Relaxed structures from a DFT study of O on Te's site in As2Te3 (C2/m)

They can include metastable forms and reference structures, such as a clean host or a free molecule. Learned potentials proposed many of the starting structures, and made any amorphous part.

A periodic cell (As20OTe29), relaxed in r2SCAN+rVV10:
50
Lattice="-0.8559 0 9.9521 7.3066 -10.0542 0.0239 7.3066 10.0542 0.0239" pbc="T T T"
Te 5.341 -6.056 0.343
Te 5.371 6.096 0.319
Te 5.425 -2.039 0.408
Te 12.594 0.002 0.41
Te 5.536 2.146 0.382
As 2.998 1.81 1.224
As 10.186 -4.078 1.413
As 10.056 -0.034 1.378
As 10.121 3.953 1.368
As 2.988 -2.129 1.546
Te 7.473 -8.103 2.734
Te 7.438 -4.135 2.677
Te 7.325 -0.019 2.663
Te 7.401 4.099 2.763
Te 7.453 8.022 2.851
Te 3.672 -3.994 3.316
Te 3.702 3.96 3.266
Te 10.822 -2.02 3.363
Te 10.824 2.03 3.375
Te 3.698 -0.006 3.452
As 8.327 -2.059 4.132
As 8.52 -6.132 4.179
As 1.201 0 4.248
As 8.335 1.994 4.163
As 8.479 6.033 4.309
As 5.262 6.039 5.705
As 5.356 -6.021 5.815
As 12.656 0.022 5.797
As 5.303 1.98 5.83
As 5.266 -1.967 5.867
Te 10.147 0.025 6.496
Te 10.089 -4.001 6.585
Te 2.767 -1.989 6.62
Te 2.806 2.047 6.568
Te 10.154 4.042 6.558
Te 6.289 4.076 7.216
Te 6.329 -8.073 7.315
Te 6.287 -4.006 7.31
Te 6.29 8.052 7.255
Te 6.279 0.009 7.371
As 3.491 -4.017 8.488
As 10.836 -2.01 8.545
As 3.534 4.067 8.452
As 10.887 1.968 8.588
As 3.473 0.111 8.917
Te 8.377 -6.101 9.58
Te 8.313 -2.028 9.575
Te 8.335 2.02 9.555
Te 8.341 6.093 9.615
O 1.97 0.347 9.886

A periodic cell (As20OTe29, charge +2), relaxed in r2SCAN+rVV10:
50
Lattice="-0.8559 0 9.9521 7.3066 -10.0542 0.0239 7.3066 10.0542 0.0239" pbc="T T T"
Te 12.793 0.002 0.209
Te 5.436 -6.096 0.278
Te 5.626 -2.14 0.347
Te 5.442 6.095 0.28
Te 5.625 2.138 0.351
As 10.182 -3.892 1.33
As 10.179 3.887 1.329
As 10.28 0 1.403
As 3.015 -2.233 1.47
O 14.139 0 1.541
As 3.03 2.233 1.484
Te 7.482 0.002 2.724
Te 7.595 -4.074 2.821
Te 7.585 4.075 2.821
Te 7.66 -8.047 2.872
Te 7.657 8.042 2.873
Te 3.836 -4.017 3.31
Te 10.998 -2.025 3.305
Te 11.004 2.029 3.302
Te 3.844 4.025 3.324
Te 3.885 0 3.54
As 8.514 -1.968 4.218
As 8.521 1.972 4.214
As 1.383 -0.002 4.338
As 8.684 -6.028 4.424
As 8.68 6.022 4.422
As 4.954 -1.979 5.505
As 4.951 1.99 5.499
As 5.28 -6.007 5.65
As 12.637 -0.004 5.689
As 5.282 6.009 5.664
Te 10.144 0 6.426
Te 10.05 -4.022 6.566
Te 2.64 2.032 6.648
Te 10.053 4.023 6.566
Te 2.645 -2.028 6.651
Te 6.211 -4 7.065
Te 6.034 0.003 7.149
Te 6.215 4 7.069
Te 6.283 -8.025 7.172
Te 6.286 8.032 7.182
As 3.614 -3.996 8.441
As 10.907 -2.185 8.445
As 10.904 2.179 8.439
As 3.609 3.994 8.445
As 4.001 -0.003 8.814
Te 8.395 -2.016 9.559
Te 8.392 2.012 9.554
Te 8.419 -6.146 9.675
Te 8.419 6.144 9.665

A periodic cell (As20OTe29, charge -2), relaxed in r2SCAN+rVV10:
50
Lattice="-0.8559 0 9.9521 7.3066 -10.0542 0.0239 7.3066 10.0542 0.0239" pbc="T T T"
Te 5.351 -6.054 0.342
Te 5.388 -1.875 0.335
Te 5.39 1.88 0.34
Te 5.349 6.057 0.338
Te 12.581 0.002 0.357
O 2.36 0.002 0.572
As 10.153 -4.113 1.437
As 2.89 -1.587 1.391
As 10.091 -0.002 1.43
As 2.888 1.584 1.388
As 10.149 4.122 1.425
Te 7.426 4.118 2.747
Te 7.429 -4.122 2.762
Te 7.373 0 2.795
Te 7.439 -8.089 2.867
Te 7.432 8.088 2.86
Te 3.706 -3.966 3.346
Te 10.874 -2.033 3.342
Te 10.872 2.036 3.344
Te 3.716 3.97 3.353
Te 3.683 -0.004 3.609
As 8.528 -6.073 4.246
As 8.413 -2.06 4.248
As 8.413 2.058 4.239
As 8.516 6.071 4.233
As 1.119 -0.002 4.365
As 5.196 -5.994 5.735
As 5.172 5.996 5.726
As 5.574 -2.076 5.756
As 12.498 0.001 5.769
As 5.543 2.085 5.757
Te 2.955 -1.999 6.521
Te 9.965 0.001 6.53
Te 2.945 1.992 6.527
Te 10.008 -4.054 6.607
Te 10.029 4.06 6.607
Te 6.239 -8.066 7.198
Te 6.395 0.001 7.217
Te 6.231 8.062 7.192
Te 6.356 -4.097 7.29
Te 6.343 4.104 7.276
As 3.33 -0.016 8.218
As 10.77 -2.043 8.56
As 10.773 2.049 8.564
As 3.571 -3.882 8.657
As 3.566 3.876 8.671
Te 8.347 -6.233 9.633
Te 8.29 -2.073 9.642
Te 8.294 2.077 9.637
Te 8.35 6.228 9.626

A periodic cell (As20OTe29, charge -1, atomic moments summing to 0.6 μB), relaxed in r2SCAN+rVV10:
50
Lattice="-0.8559 0 9.9521 7.3066 -10.0542 0.0239 7.3066 10.0542 0.0239" pbc="T T T"
Te 5.504 -2.004 0.344
O 2.596 -0.001 0.346
Te 5.5 2.006 0.34
Te 5.348 -6.058 0.392
Te 5.35 6.057 0.384
Te 12.566 0.003 0.486
As 2.95 -1.593 1.275
As 2.946 1.583 1.277
As 10.03 0.005 1.447
As 10.132 -4.06 1.456
As 10.131 4.073 1.457
Te 7.443 4.157 2.745
Te 7.465 8.115 2.74
Te 7.473 -8.114 2.752
Te 7.454 -4.158 2.76
Te 7.32 -0.001 2.809
Te 3.728 -3.941 3.309
Te 3.746 3.946 3.322
Te 10.804 -2.026 3.419
Te 10.797 2.035 3.42
Te 3.68 -0.007 3.554
As 8.554 -6.167 4.189
As 8.316 -2.073 4.202
As 8.307 2.08 4.195
As 8.538 6.169 4.18
As 1.141 -0.006 4.257
As 5.248 -2.231 5.744
As 5.222 2.231 5.724
As 5.208 6.089 5.747
As 5.223 -6.097 5.766
As 12.575 0.002 5.825
Te 2.809 -2.06 6.583
Te 10.085 0.004 6.577
Te 2.794 2.051 6.588
Te 10.055 -4.014 6.678
Te 10.066 4.015 6.681
Te 6.196 0.008 7.137
Te 6.278 -4.145 7.245
Te 6.271 4.14 7.221
Te 6.266 -8.095 7.301
Te 6.259 8.088 7.287
As 3.945 -0.001 8.48
As 3.516 -4.052 8.578
As 10.821 -2.005 8.63
As 10.818 2.005 8.635
As 3.511 4.05 8.575
Te 8.339 -6.168 9.63
Te 8.337 6.165 9.622
Te 8.305 -2.05 9.659
Te 8.303 2.053 9.655

A periodic cell (As20OTe29, charge +1, atomic moments summing to 0.5 μB), relaxed in r2SCAN+rVV10:
50
Lattice="-0.8559 0 9.9521 7.3066 -10.0542 0.0239 7.3066 10.0542 0.0239" pbc="T T T"
Te 12.67 0.003 0.196
Te 5.44 -6.107 0.298
Te 5.437 6.109 0.299
Te 5.541 -2.058 0.355
Te 5.543 2.06 0.356
As 10.195 -3.978 1.339
As 10.201 3.976 1.34
As 10.188 0.002 1.428
As 3.052 -2.126 1.475
O 14.082 -0.007 1.48
As 3.06 2.12 1.485
Te 7.41 0.002 2.745
Te 7.556 -8.065 2.785
Te 7.549 -4.104 2.761
Te 7.55 4.102 2.761
Te 7.556 8.063 2.785
Te 3.758 -3.968 3.286
Te 10.962 -2.041 3.312
Te 10.965 2.043 3.313
Te 3.758 3.972 3.289
Te 3.777 0 3.563
As 8.483 -2.001 4.183
As 8.486 2 4.185
As 8.595 -6.023 4.323
As 1.241 -0.001 4.258
As 8.596 6.019 4.324
As 5.329 -5.998 5.688
As 5.324 -1.964 5.695
As 12.562 -0.003 5.705
As 5.314 1.97 5.687
As 5.329 6.001 5.69
Te 10.089 -4.079 6.525
Te 10.079 0.002 6.463
Te 10.088 4.081 6.526
Te 2.898 -1.972 6.647
Te 2.892 1.975 6.647
Te 6.29 -8.036 7.18
Te 6.329 -4.035 7.181
Te 6.31 0.004 7.219
Te 6.322 4.033 7.18
Te 6.292 8.038 7.186
As 10.866 -2.21 8.437
As 10.865 2.211 8.434
As 3.637 -3.925 8.49
As 3.632 3.924 8.49
As 3.655 -0.001 8.713
Te 8.445 -6.172 9.618
Te 8.381 -2.055 9.566
Te 8.38 2.058 9.566
Te 8.445 6.17 9.611

A periodic cell (As20OTe29), relaxed in r2SCAN+rVV10:
50
Lattice="-0.8559 0 9.9521 7.3066 -10.0542 0.0239 7.3066 10.0542 0.0239" pbc="T T T"
Te 5.397 -5.972 0.395
Te 5.352 -1.981 0.448
Te 12.732 -0.002 0.366
Te 5.368 1.995 0.429
Te 5.403 5.975 0.38
As 2.745 2 1.338
As 2.727 -1.969 1.378
As 10.201 0.002 1.426
As 10.224 -4.056 1.513
As 10.213 4.067 1.519
Te 7.388 -8.032 2.695
Te 7.461 -3.996 2.722
Te 7.458 3.986 2.729
Te 7.369 8.016 2.701
Te 7.512 -0.001 2.755
O 2.888 -0.052 3.022
Te 3.546 -3.923 3.425
Te 10.977 -2.046 3.432
Te 10.981 2.039 3.432
Te 3.556 3.927 3.412
As 1.467 -0.016 3.972
As 8.363 -6.056 4.197
As 8.488 -2.015 4.231
As 8.496 2.006 4.237
As 8.351 6.043 4.205
As 5.332 -5.987 5.79
As 12.564 0.004 5.774
As 5.426 1.962 5.849
As 5.331 5.994 5.784
As 5.424 -1.972 5.855
Te 2.93 -1.974 6.548
Te 2.932 1.965 6.533
Te 10.15 -4.092 6.623
Te 10.1 0 6.646
Te 10.151 4.094 6.629
Te 6.314 -8.043 7.201
Te 6.316 8.045 7.197
Te 6.381 -4.035 7.336
Te 6.377 4.033 7.325
Te 6.383 -0.005 7.408
As 3.629 -3.987 8.594
As 10.906 -2.044 8.591
As 3.622 -0.001 8.601
As 10.906 2.058 8.596
As 3.638 3.999 8.572
Te 1.027 -0.001 9.498
Te 8.376 -6.08 9.623
Te 8.375 6.084 9.64
Te 8.407 -2.043 9.672
Te 8.406 2.046 9.676

A periodic cell (As20OTe29, charge +2), relaxed in r2SCAN+rVV10:
50
Lattice="-0.8559 0 9.9521 7.3066 -10.0542 0.0239 7.3066 10.0542 0.0239" pbc="T T T"
Te 12.546 -0.069 0.34
Te 5.411 2.024 0.263
Te 5.347 6.06 0.303
Te 5.382 -6.119 0.396
Te 5.236 -2.103 0.39
As 2.853 1.99 1.067
As 2.689 -2.097 1.211
As 9.927 0.054 1.342
As 10.096 -4.015 1.5
As 10.177 4.041 1.55
Te 7.312 0.087 2.629
Te 7.427 -4.038 2.677
Te 7.405 -7.995 2.767
Te 7.523 4.244 2.885
Te 3.669 4.113 3.174
Te 3.769 -3.918 3.33
Te 10.77 -2.009 3.371
Te 10.792 1.952 3.389
Te 7.615 8.437 3.514
As 1.98 0.431 3.637
As 8.264 -1.957 4.14
As 8.505 -6.043 4.228
As 8.309 2.059 4.201
As 8.746 6.108 4.524
As 5.006 2.079 5.22
As 5.134 -6.187 5.634
As 12.531 -0.081 5.747
As 5.169 6.083 5.662
As 5.502 -2.192 5.905
O 5.686 0.612 5.863
Te 2.373 1.712 6.008
Te 10.003 -4.084 6.552
Te 2.947 -2.038 6.588
Te 10.033 -0.005 6.566
Te 9.965 3.989 6.588
Te 6.077 3.908 6.95
Te 6.15 -8.123 7.192
Te 6.231 -4.349 7.24
Te 6.14 8 7.295
Te 6.566 -0.383 7.587
As 3.512 -4.18 8.42
As 10.713 -1.914 8.495
As 3.559 4.213 8.515
As 3.807 -0.171 8.63
As 10.838 1.96 8.69
Te 1.133 -0.066 9.355
Te 8.304 -6.091 9.548
Te 8.11 -1.998 9.519
Te 8.307 5.966 9.571
Te 8.258 2.111 9.678

A periodic cell (As20OTe29, charge +1, atomic moments summing to 0.5 μB), relaxed in r2SCAN+rVV10:
50
Lattice="-0.8559 0 9.9521 7.3066 -10.0542 0.0239 7.3066 10.0542 0.0239" pbc="T T T"
Te 5.392 2.069 0.163
Te 5.278 6.059 0.278
Te 5.349 -6.08 0.352
Te 5.246 -2.099 0.399
Te 12.547 -0.003 0.365
As 2.866 1.93 1.083
As 2.67 -2.108 1.208
As 9.908 0.045 1.325
As 10.166 4.009 1.476
As 10.044 -4.058 1.574
Te 7.286 0.103 2.572
Te 7.451 4.127 2.724
Te 7.431 -4.091 2.825
Te 7.365 8.093 2.96
Te 7.486 -8.153 3.083
Te 3.78 4.096 3.234
Te 3.667 -3.913 3.283
Te 10.792 2 3.328
Te 10.746 -1.941 3.366
As 1.709 -0.065 3.716
As 8.23 -1.956 4.107
As 8.307 2.016 4.143
As 8.538 6.042 4.285
As 8.766 -6.228 4.515
As 5.047 2.252 5.369
As 5.251 -6.162 5.694
As 5.166 6.164 5.676
As 12.549 -0.006 5.752
As 5.507 -2.18 5.895
O 5.819 0.759 5.921
Te 2.581 2.061 6.373
Te 9.973 -3.96 6.541
Te 2.953 -2.03 6.497
Te 10.059 0.036 6.538
Te 10.056 4.022 6.541
Te 6.142 4.098 7.078
Te 6.229 -8.092 7.246
Te 6.286 -4.283 7.289
Te 6.179 8.073 7.26
Te 6.543 -0.342 7.579
As 3.502 -4.183 8.447
As 3.473 4.168 8.384
As 10.776 -1.948 8.584
As 3.773 -0.208 8.582
As 10.816 1.953 8.592
Te 1.114 -0.042 9.354
Te 8.267 5.991 9.504
Te 8.295 -6.113 9.638
Te 8.157 -2.03 9.566
Te 8.272 2.111 9.583

A periodic cell (As20OTe29), relaxed in r2SCAN+rVV10:
50
Lattice="-0.8559 0 9.9521 7.3066 -10.0542 0.0239 7.3066 10.0542 0.0239" pbc="T T T"
Te 5.533 1.937 0.224
Te 5.447 6.042 0.333
Te 5.375 -6.045 0.446
Te 5.377 -2.09 0.383
Te 12.703 0.046 0.465
As 10.21 -3.926 1.297
As 2.837 -2.019 1.322
As 3.029 1.871 1.262
As 10.172 0.064 1.449
As 10.149 4.036 1.484
Te 7.445 -0.066 2.714
Te 7.402 4.017 2.721
Te 7.427 8.074 2.746
Te 7.598 -8.002 2.798
Te 7.549 -4.115 2.857
Te 3.591 -4.053 3.437
Te 10.989 -1.966 3.418
Te 3.706 -0.085 3.353
Te 10.87 1.993 3.46
Te 3.886 4.079 3.498
As 1.237 -0.017 4.211
As 8.381 1.971 4.212
As 8.393 6.044 4.212
As 8.62 -6.066 4.345
As 8.523 -2.035 4.258
As 4.934 2.361 5.309
As 5.173 6.175 5.708
As 5.315 -5.969 5.819
As 12.649 0.075 5.847
As 5.319 -1.704 6.066
Te 2.756 -2.122 6.587
Te 2.719 1.996 6.606
Te 10.132 3.987 6.63
Te 10.044 -3.977 6.694
Te 10.182 0.026 6.665
Te 6.204 4.068 6.972
Te 6.265 -3.995 7.344
O 5.518 -0.477 7.328
Te 6.259 8.08 7.311
Te 6.289 -7.98 7.353
As 3.825 -0.151 8.332
As 3.661 4.018 8.519
As 3.595 -4.069 8.611
As 10.953 -1.903 8.599
As 10.877 2.058 8.633
Te 8.454 -6.075 9.625
Te 8.369 -1.979 9.637
Te 1.14 -0.018 9.562
Te 8.322 1.999 9.607
Te 8.338 5.982 9.634

A periodic cell (As20OTe29, charge +2), relaxed in r2SCAN+rVV10:
50
Lattice="-0.8559 0 9.9521 7.3066 -10.0542 0.0239 7.3066 10.0542 0.0239" pbc="T T T"
Te 5.385 -5.998 0.336
Te 5.367 1.979 0.265
Te 5.424 6.056 0.348
Te 12.662 0.107 0.387
As 10.168 -3.857 1.321
As 2.686 -2.059 1.318
As 10.107 0.074 1.408
As 10.194 4.01 1.428
As 2.935 2.014 1.503
Te 7.495 -0.066 2.77
Te 7.492 4.006 2.762
Te 7.72 8.044 2.771
Te 7.641 -8.03 2.929
Te 7.593 -4.014 2.866
Te 3.732 -4.08 3.28
Te 11.088 -1.968 3.342
Te 3.855 -0.028 3.297
Te 10.934 2.005 3.36
Te 3.871 4.051 3.491
As 8.456 1.987 4.231
As 8.653 -2.001 4.288
As 8.626 5.931 4.289
As 8.594 -6.008 4.397
As 1.492 0.05 4.369
As 4.845 2.385 5.359
As 5.194 -6.107 5.654
As 5.208 6.182 5.743
As 12.668 0.004 5.77
Te 2.79 -2.074 6.421
As 5.392 -1.81 6.408
Te 9.989 3.974 6.517
Te 10.039 -3.953 6.628
Te 10.197 -0.001 6.592
Te 2.486 2.1 6.56
Te 6.149 4.034 7.009
Te 6.243 -8.006 7.235
Te 6.286 -4.231 7.184
Te 6.345 8.077 7.267
O 5.601 -1.19 8.079
As 3.54 -4.082 8.482
As 3.267 0.182 8.517
As 10.979 -1.891 8.578
As 10.837 2.021 8.566
As 3.564 4.151 8.628
Te 8.406 -1.992 9.579
Te 8.292 1.954 9.553
Te 8.323 5.999 9.556
Te 8.359 -5.997 9.692
Te 0.909 0.118 9.696
Te 4.805 -1.952 9.825

A periodic cell (As20OTe29, charge -2), relaxed in r2SCAN+rVV10:
50
Lattice="-0.8559 0 9.9521 7.3066 -10.0542 0.0239 7.3066 10.0542 0.0239" pbc="T T T"
Te 5.667 2.035 0.31
Te 5.583 -2.134 0.396
Te 5.442 6.058 0.405
Te 5.306 -6.097 0.475
Te 12.622 -0.05 0.48
As 3.113 1.909 1.17
As 3.091 -1.887 1.287
As 10.23 -4.085 1.445
As 10.075 -0.038 1.431
As 10 4.076 1.67
Te 7.519 -8.067 2.641
Te 7.431 -4.149 2.691
Te 7.358 -0.119 2.739
Te 7.377 3.936 2.809
Te 7.533 8.149 2.837
Te 3.792 0.006 3.347
Te 3.708 3.948 3.427
Te 3.726 -4.018 3.536
Te 10.844 -2.063 3.481
Te 10.876 1.927 3.463
As 8.467 -6.117 4.171
As 8.358 -2.118 4.231
As 1.301 0.067 4.188
As 8.341 1.937 4.22
As 8.613 6.316 4.477
As 5.147 6.038 5.661
As 5.153 -6.033 5.79
As 12.53 0.08 5.841
As 5.707 1.964 5.905
As 4.687 -1.859 6.015
Te 2.168 -2.175 6.551
Te 3.1 1.921 6.556
Te 10.046 -4.087 6.681
Te 10.063 -0.004 6.66
Te 10.022 3.956 6.733
O 6.161 0.784 7.123
Te 6.037 -3.894 7.183
Te 6.376 4.23 7.221
Te 6.156 8.039 7.24
Te 6.256 -8.02 7.332
As 4.496 0.047 8.022
As 10.83 -2 8.584
As 3.778 4.025 8.579
As 10.812 1.997 8.683
As 3.576 -4.188 8.761
Te 1.665 -0.061 9.257
Te 8.514 -6.089 9.572
Te 8.308 -2.081 9.643
Te 8.299 1.981 9.701
Te 8.335 6.024 9.811

A periodic cell (As20OTe29, charge -1, atomic moments summing to 0.5 μB), relaxed in r2SCAN+rVV10:
50
Lattice="-0.8559 0 9.9521 7.3066 -10.0542 0.0239 7.3066 10.0542 0.0239" pbc="T T T"
Te 5.557 -2.092 0.324
Te 5.536 2.075 0.298
Te 5.445 6.052 0.427
Te 5.345 -6.115 0.456
Te 12.663 -0.045 0.478
As 2.958 1.988 1.246
As 3.08 -1.838 1.303
As 10.099 -0.026 1.434
As 10.231 -4.053 1.455
As 9.998 4.024 1.599
Te 7.568 -8.094 2.701
Te 7.467 -4.124 2.671
Te 7.431 -0.097 2.733
Te 7.478 3.972 2.908
Te 7.654 8.099 2.93
Te 3.859 0.027 3.307
Te 3.708 3.971 3.43
Te 3.855 -4.094 3.519
Te 10.898 -2.078 3.47
Te 10.885 1.909 3.473
As 8.481 -6.069 4.185
As 8.393 -2.098 4.213
As 1.405 0.059 4.252
As 8.374 1.95 4.277
As 8.765 6.329 4.603
As 4.993 -2.285 5.551
As 5.062 -6.181 5.718
As 5.202 6.069 5.664
As 12.532 0.01 5.774
As 5.476 1.928 5.951
Te 2.558 -2.074 6.502
Te 2.886 2.073 6.552
Te 10.064 -4.026 6.651
Te 10.089 -0.05 6.674
Te 9.943 3.911 6.73
Te 6.133 -4.115 7.061
Te 6.32 4.176 7.215
Te 6.241 8.031 7.195
Te 6.213 -8.094 7.278
O 5.774 0.758 7.275
As 4.137 0.351 8.25
As 10.88 -1.949 8.608
As 3.681 4.181 8.558
As 10.846 1.987 8.668
As 3.624 -4.172 8.751
Te 1.356 0.007 9.464
Te 8.431 -6.029 9.585
Te 8.344 -2.066 9.616
Te 8.305 1.937 9.691
Te 8.373 6.009 9.756

A periodic cell (As20OTe29, charge +2), relaxed in r2SCAN+rVV10:
50
Lattice="-0.8559 0 9.9521 7.3066 -10.0542 0.0239 7.3066 10.0542 0.0239" pbc="T T T"
Te 5.453 1.987 0.301
Te 5.438 -5.965 0.406
Te 12.805 0.159 0.382
Te 5.58 6.031 0.359
Te 5.312 -2.047 0.472
As 2.66 -2.144 1.195
As 10.252 0.111 1.428
As 2.98 2.102 1.373
As 10.243 4.029 1.504
As 10.392 -3.882 1.565
Te 7.091 7.779 2.196
Te 7.427 3.842 2.621
Te 7.635 -3.949 2.829
Te 7.574 -0.018 2.763
Te 7.452 -7.845 2.876
Te 3.374 -3.923 3.424
Te 10.999 2.09 3.412
Te 3.814 3.972 3.41
Te 11.101 -1.923 3.467
O 0.865 -1.038 3.73
As 8.116 6.016 3.958
As 8.491 1.995 4.249
As 8.655 -5.896 4.347
As 8.609 -1.949 4.314
As 0.606 0.359 4.68
As 5.369 1.919 5.698
As 5.268 6.076 5.694
As 5.489 -5.957 5.819
As 5.548 -1.975 5.803
As 12.768 0.093 5.945
Te 3.022 -1.964 6.466
Te 10.14 -4.032 6.636
Te 2.824 1.954 6.602
Te 10.264 4.133 6.557
Te 10.167 0.049 6.655
Te 6.305 3.96 7.122
Te 6.416 8.043 7.223
Te 6.46 0.031 7.302
Te 6.398 -7.918 7.411
Te 6.475 -3.996 7.365
As 3.575 3.839 8.342
As 3.723 -4.028 8.545
As 10.902 2.122 8.527
As 3.656 -0.148 8.578
As 11.055 -1.852 8.691
Te 1.107 -0.004 9.478
Te 8.452 5.968 9.453
Te 8.411 2.049 9.631
Te 8.486 -6.036 9.738
Te 8.537 -2.005 9.727

A periodic cell (As20OTe29, charge +2), relaxed in r2SCAN+rVV10:
50
Lattice="-0.8559 0 9.9521 7.3066 -10.0542 0.0239 7.3066 10.0542 0.0239" pbc="T T T"
Te 12.702 0.053 0.295
Te 5.467 2.041 0.32
Te 5.442 -6.093 0.394
Te 5.427 -1.985 0.393
Te 5.473 6.081 0.369
As 2.865 -2.011 1.265
As 2.905 2.103 1.267
As 10.155 -0.021 1.363
As 10.264 -4.013 1.481
As 10.21 4.001 1.536
Te 7.521 -4.065 2.691
Te 7.502 0.003 2.72
Te 7.515 3.979 2.684
Te 7.369 8.024 2.695
Te 7.559 -8.17 2.808
Te 3.602 -3.966 3.336
Te 3.682 3.95 3.349
Te 10.976 -1.998 3.403
Te 11 2.052 3.385
As 8.508 -6.06 4.219
As 8.482 -2.027 4.185
As 8.512 1.991 4.221
As 8.405 6.025 4.165
As 0.741 -0.186 4.512
O 2.54 -0.489 4.754
As 5.205 -5.995 5.674
As 5.513 -1.904 5.687
As 12.473 0.021 5.742
As 5.29 6.051 5.7
As 5.438 2.037 5.783
Te 2.881 -1.882 6.239
Te 10.127 -4.047 6.586
Te 10.023 0.012 6.64
Te 2.948 2.069 6.619
Te 10.072 4.163 6.649
Te 6.232 -7.987 7.144
Te 6.316 -3.966 7.156
Te 6.278 8.063 7.158
Te 6.416 0.033 7.315
Te 6.36 4.087 7.255
As 10.819 1.98 8.509
As 3.674 4.066 8.464
As 10.956 -2.015 8.621
As 3.673 0.087 8.553
As 3.714 -4.145 8.708
Te 1.123 0.044 9.451
Te 8.427 -6.029 9.602
Te 8.342 2.01 9.638
Te 8.424 6.099 9.623
Te 8.411 -2.06 9.669

A periodic cell (As20OTe29), relaxed in r2SCAN+rVV10:
50
Lattice="-0.8559 0 9.9521 7.3066 -10.0542 0.0239 7.3066 10.0542 0.0239" pbc="T T T"
Te 5.416 -5.979 0.365
Te 5.395 -2.005 0.404
Te 12.74 0.003 0.361
Te 5.397 5.969 0.399
Te 5.35 1.967 0.472
As 2.775 -2.042 1.289
As 10.21 -0.01 1.432
As 2.729 1.914 1.438
As 10.205 -4.091 1.505
As 10.24 4.046 1.501
Te 7.353 -7.99 2.705
Te 7.464 -3.973 2.731
Te 7.463 4.011 2.705
Te 7.413 8.061 2.672
Te 7.518 0.007 2.758
O 2.887 0.177 2.99
Te 3.567 -3.927 3.401
Te 10.995 -2.037 3.422
Te 10.981 2.051 3.424
Te 3.553 3.918 3.434
As 1.463 0.052 3.949
As 8.355 -6.029 4.21
As 8.519 -2.001 4.238
As 8.492 2.032 4.222
As 8.374 6.072 4.175
As 5.373 -5.994 5.784
As 5.459 -1.962 5.85
As 12.584 -0.011 5.775
As 5.434 1.979 5.849
As 5.346 5.983 5.794
Te 2.96 -1.958 6.512
Te 2.936 1.978 6.548
Te 10.169 -4.093 6.639
Te 10.117 0.002 6.634
Te 10.181 4.095 6.593
Te 6.34 -8.055 7.203
Te 6.325 8.037 7.208
Te 6.403 -4.031 7.335
Te 6.402 4.028 7.324
Te 6.404 0.014 7.403
As 3.67 -4.018 8.542
As 10.915 -2.069 8.607
As 3.635 0.002 8.591
As 10.912 2.032 8.572
As 3.618 3.959 8.61
Te 1.04 -0.004 9.489
Te 8.373 -6.103 9.648
Te 8.399 6.056 9.593
Te 8.408 -2.05 9.676
Te 8.417 2.038 9.662

A periodic cell (As20OTe29), relaxed in r2SCAN+rVV10:
50
Lattice="-0.8559 0 9.9521 7.3066 -10.0542 0.0239 7.3066 10.0542 0.0239" pbc="T T T"
Te 5.463 -5.964 0.381
Te 5.44 -1.989 0.421
Te 12.786 0.022 0.396
Te 5.442 5.993 0.434
Te 5.385 1.98 0.52
As 2.832 -2.041 1.311
As 10.245 -4.068 1.522
As 10.255 0.003 1.452
As 2.774 1.919 1.514
As 10.29 4.054 1.52
Te 7.394 -7.963 2.738
Te 7.519 4.041 2.736
Te 7.478 8.086 2.708
Te 7.51 -3.95 2.759
Te 7.563 0.022 2.78
O 2.942 0.262 3.058
Te 3.641 -3.917 3.42
Te 11.025 2.067 3.448
Te 11.037 -2.012 3.451
Te 3.601 3.948 3.466
As 1.502 0.084 3.99
As 8.404 -6 4.239
As 8.535 2.049 4.244
As 8.451 6.095 4.209
As 8.563 -1.979 4.266
As 5.396 -5.989 5.798
As 12.616 0.002 5.798
As 5.386 5.999 5.828
As 5.482 -1.938 5.864
As 5.461 2.001 5.882
Te 2.991 -1.933 6.544
Te 2.966 2.007 6.603
Te 10.21 4.108 6.629
Te 10.211 -4.073 6.679
Te 10.154 0.016 6.673
Te 6.374 -8.04 7.222
Te 6.365 8.059 7.237
Te 6.424 -4.018 7.35
Te 6.43 0.032 7.426
Te 6.442 4.046 7.355
As 3.707 -4.012 8.56
As 10.964 -2.059 8.638
As 3.664 0.026 8.636
As 10.959 2.03 8.601
As 3.655 3.966 8.657
Te 1.078 0.018 9.542
Te 8.438 6.069 9.622
Te 8.411 -6.085 9.689
Te 8.457 -2.032 9.7
Te 8.463 2.051 9.684

A periodic cell (As20OTe29, charge -2), relaxed in r2SCAN+rVV10:
50
Lattice="-0.8559 0 9.9521 7.3066 -10.0542 0.0239 7.3066 10.0542 0.0239" pbc="T T T"
Te 5.439 -2.046 0.296
Te 5.337 -6.036 0.374
Te 12.762 -0.068 0.463
Te 5.288 2.038 0.51
Te 5.379 6.009 0.464
As 9.913 4.022 1.298
As 2.504 2.159 1.38
As 10.123 -3.974 1.45
As 3.051 -1.989 1.492
As 10.197 0.02 1.534
Te 7.461 0 2.647
Te 7.284 -7.959 2.681
Te 7.389 -3.951 2.677
Te 7.498 4.106 2.823
As 3.083 -0.089 3.139
Te 3.858 -3.968 3.415
Te 10.834 -2.093 3.446
Te 10.87 1.997 3.445
Te 3.465 3.94 3.423
Te 0.709 -1.271 3.543
As 8.239 -6.026 4.171
As 8.344 -1.963 4.224
As 8.362 2.057 4.18
O 4.287 -0.402 4.408
As 8.889 6.424 4.66
As 5.003 -1.844 5.474
As 5.22 1.999 5.738
As 5.414 -6.046 5.79
As 12.584 -0.053 5.808
As 5.384 5.965 5.847
Te 10.183 -4.09 6.623
Te 10.121 -0.083 6.642
Te 2.737 1.995 6.611
Te 10.19 3.934 6.551
Te 2.614 -2.066 6.68
Te 6.188 -0.033 7.14
Te 6.316 -8.131 7.246
Te 6.318 -4.048 7.251
Te 6.342 3.931 7.317
Te 6.313 7.995 7.349
As 3.551 -4.154 8.475
As 10.894 -2.033 8.628
As 3.513 4.017 8.57
As 3.591 0.196 8.744
As 10.991 1.99 8.696
Te 8.234 5.868 9.434
Te 8.214 -5.989 9.528
Te 8.36 -2.008 9.636
Te 1.038 -0.05 9.651
Te 8.386 1.911 9.655
